Crystal record: CuMgAs (P63mc)

CuMgAs was built from CuZnAs (P63mc) by replacing Zn by Mg.

r2SCAN: meta-GGA DFT (our DFT code), gave the structure
PBEsol: plane-wave DFT (our DFT code), relaxed for itself
PET-MAD-S 1.6: machine-learned potential, relaxed for itself
HSEsol: hybrid DFT (our DFT code), relaxed for itself

Computing times, on virtual CPUs of a shared AMD EPYC server
Method | k-points | One run
r2SCAN (our DFT code) | 10×10×5 | 45 s on 1 CPU
PBEsol (our DFT code) | 10×10×5 | 36 s on 1 CPU
LAK (VASP) | 10×10×5 | not given
HSEsol (our DFT code) | 8×8×4 | 51 s on 4 CPUs
HSE06 (our DFT code) | 8×8×4 | 58 s on 4 CPUs
PET-MAD-S 1.6 | n/a | under 1 s on 1 CPU
One run is the wall time to compute the 6-atom cell from scratch, at fixed geometry with those k-points, plus any analysis of its bands, orbitals and charges, which differs between methods.

HSEsol is HSE06's screened hybrid on PBEsol in place of PBE. The density of states is a broadened average over interpolated bands, and can be 20% or more from the value at the Fermi level itself.

The crystal is hexagonal (P63mc). Its primitive cell in POSCAR format:
CuMgAs
1.0
0 -3.607 2.0825
0 3.607 2.0825
-7.7868 0 0
Cu Mg As
2 2 2
Direct
0 0 0.9698
0 0 0.4698
0.3333 0.6667 0.1374
0.6667 0.3333 0.6374
0.3333 0.6667 0.4711
0.6667 0.3333 0.9711

Property | r2SCAN | PBEsol | PET-MAD-S 1.6 | HSEsol
Formation energy (eV/atom) | −0.396 | −0.279 | −0.386 | n/a
Volume per atom (Å³) | 19.50 | 19.29 | 19.47 | 19.22
Bulk modulus (GPa) | n/a | 62 | 62 | 65
Density of states at E_F (states/eV per atom) | 0.06 | 0.09 | n/a | n/a
Shear modulus (GPa) | n/a | 24 | 31 | 30
Highest phonon at Γ (cm⁻¹) | 309 | 298 | 320 | n/a

It has no band gap in r2SCAN, and the states at the Fermi level are mainly As p and Cu d.

At 0 K, r2SCAN finds no imaginary vibration at the zone centre.